Relaxed structures: Al2NP

Biaxial strain was applied to Al2NP in the (0001) plane. Positive strain is tensile. Indices refer to the conventional cell of the ordered crystal (R3m). The atoms and the rest of the lattice relaxed, so that the only stress is the imposed one.

Al2NP (R3m), relaxed in PBE+D3(BJ) (Quantum ESPRESSO):
{"group": "R3m", "cell": {"a": 3.444, "c": 17.366}, "sites": [["Al", "3a", 0, 0, 0.0741], ["Al", "3a", 0, 0, 0.5465], ["N", "3a", 0, 0, 0.437], ["P", "3a", 0, 0, 0.9397]]}

Al2NP (R3m), relaxed in r2SCAN+rVV10 (VASP):
{"group": "R3m", "cell": {"a": 3.452, "c": 17.34}, "sites": [["Al", "3a", 0, 0, 0.0739], ["Al", "3a", 0, 0, 0.5467], ["N", "3a", 0, 0, 0.4375], ["P", "3a", 0, 0, 0.9393]]}

Al2NP (R3m), relaxed in vdW-DF-C09 (SIESTA):
{"group": "R3m", "cell": {"a": 3.476, "c": 17.534}, "sites": [["Al", "3a", 0, 0, 0.0908], ["Al", "3a", 0, 0, 0.6184], ["N", "3a", 0, 0, 0.7278], ["P", "3a", 0, 0, 0.2252]]}

Al2NP (R3m), -0.8% biaxial strain in the (0001) plane, relaxed in PBE+D3(BJ) (Quantum ESPRESSO):
{"group": "Cm", "cell": {"a": 5.918, "b": 3.417, "c": 6.136, "beta": 108.75}, "sites": [["Al", "2a", 0.0461, 0.5, 0.4734], ["Al", "2a", 0.074, 0, 0.0571], ["N", "2a", 0.437, 0, 0.1462], ["P", "2a", 0.4402, 0.5, 0.6558]]}

Al2NP (R3m), -0.8% biaxial strain in the (0001) plane, relaxed in LDA (VASP):
{"group": "R3m", "cell": {"a": 3.397, "c": 17.427}, "sites": [["Al", "3a", 0, 0, 0.0907], ["Al", "3a", 0, 0, 0.6194], ["N", "3a", 0, 0, 0.7278], ["P", "3a", 0, 0, 0.2245]]}

Al2NP (R3m), -0.8% biaxial strain in the (0001) plane, relaxed in vdW-DF-C09 (SIESTA):
{"group": "Cm", "cell": {"a": 5.972, "b": 3.449, "c": 6.2, "beta": 108.72}, "sites": [["Al", "2a", 0.0459, 0.5, 0.4728], ["Al", "2a", 0.0741, 0, 0.0575], ["N", "2a", 0.4371, 0, 0.1465], ["P", "2a", 0.4401, 0.5, 0.6557]]}

Al2NP (R3m), -1.6% biaxial strain in the (0001) plane, relaxed in PBE+D3(BJ) (Quantum ESPRESSO):
{"group": "Cm", "cell": {"a": 5.87, "b": 3.39, "c": 6.157, "beta": 108.52}, "sites": [["Al", "2a", 0.0456, 0.5, 0.4718], ["Al", "2a", 0.0739, 0, 0.057], ["N", "2a", 0.4371, 0, 0.1464], ["P", "2a", 0.4407, 0.5, 0.6572]]}

Al2NP (R3m), -1.6% biaxial strain in the (0001) plane, relaxed in LDA (VASP):
{"group": "Cm", "cell": {"a": 5.836, "b": 3.37, "c": 6.146, "beta": 108.45}, "sites": [["Al", "2a", 0.0452, 0.5, 0.4708], ["Al", "2a", 0.0741, 0, 0.0573], ["N", "2a", 0.4372, 0, 0.1468], ["P", "2a", 0.4408, 0.5, 0.6575]]}

Al2NP (R3m), -1.6% biaxial strain in the (0001) plane, relaxed in vdW-DF-C09 (SIESTA):
{"group": "Cm", "cell": {"a": 5.924, "b": 3.421, "c": 6.216, "beta": 108.51}, "sites": [["Al", "2a", 0.0455, 0.5, 0.4717], ["Al", "2a", 0.074, 0, 0.0571], ["N", "2a", 0.4372, 0, 0.1467], ["P", "2a", 0.4406, 0.5, 0.657]]}

Al2NP (R3m), -2.4% biaxial strain in the (0001) plane, relaxed in PBE+D3(BJ) (Quantum ESPRESSO):
{"group": "R3m", "cell": {"a": 3.362, "c": 17.577}, "sites": [["Al", "3a", 0, 0, 0.0911], ["Al", "3a", 0, 0, 0.6196], ["N", "3a", 0, 0, 0.7277], ["P", "3a", 0, 0, 0.2238]]}

Al2NP (R3m), -2.4% biaxial strain in the (0001) plane, relaxed in LDA (VASP):
{"group": "R3m", "cell": {"a": 3.342, "c": 17.598}, "sites": [["Al", "3a", 0, 0, 0.0741], ["Al", "3a", 0, 0, 0.5445], ["N", "3a", 0, 0, 0.4372], ["P", "3a", 0, 0, 0.9415]]}

Al2NP (R3m), -2.4% biaxial strain in the (0001) plane, relaxed in r2SCAN+rVV10 (VASP):
{"group": "R3m", "cell": {"a": 3.369, "c": 17.531}, "sites": [["Al", "3a", 0, 0, 0.0914], ["Al", "3a", 0, 0, 0.6193], ["N", "3a", 0, 0, 0.7273], ["P", "3a", 0, 0, 0.2244]]}

Al2NP (R3m), -2.4% biaxial strain in the (0001) plane, relaxed in vdW-DF-C09 (SIESTA):
{"group": "R3m", "cell": {"a": 3.393, "c": 17.755}, "sites": [["Al", "3a", 0, 0, 0.0739], ["Al", "3a", 0, 0, 0.5451], ["N", "3a", 0, 0, 0.4373], ["P", "3a", 0, 0, 0.941]]}

Al2NP (R3m), -2.4% biaxial strain in the (0001) plane, other dimensions held, relaxed in PBE+D3(BJ) (Quantum ESPRESSO):
{"group": "R3m", "cell": {"a": 3.362, "c": 17.365}, "sites": [["Al", "3a", 0, 0, 0.0908], ["Al", "3a", 0, 0, 0.6194], ["N", "3a", 0, 0, 0.7281], ["P", "3a", 0, 0, 0.2238]]}

Al2NP (R3m), -2.4% biaxial strain in the (0001) plane, other dimensions held, relaxed in LDA (VASP):
{"group": "R3m", "cell": {"a": 3.342, "c": 17.344}, "sites": [["Al", "3a", 0, 0, 0.0741], ["Al", "3a", 0, 0, 0.5451], ["N", "3a", 0, 0, 0.4369], ["P", "3a", 0, 0, 0.9412]]}

Al2NP (R3m), -2.4% biaxial strain in the (0001) plane, other dimensions held, relaxed in vdW-DF-C09 (SIESTA):
{"group": "R3m", "cell": {"a": 3.393, "c": 17.535}, "sites": [["Al", "3a", 0, 0, 0.0907], ["Al", "3a", 0, 0, 0.6195], ["N", "3a", 0, 0, 0.728], ["P", "3a", 0, 0, 0.2239]]}
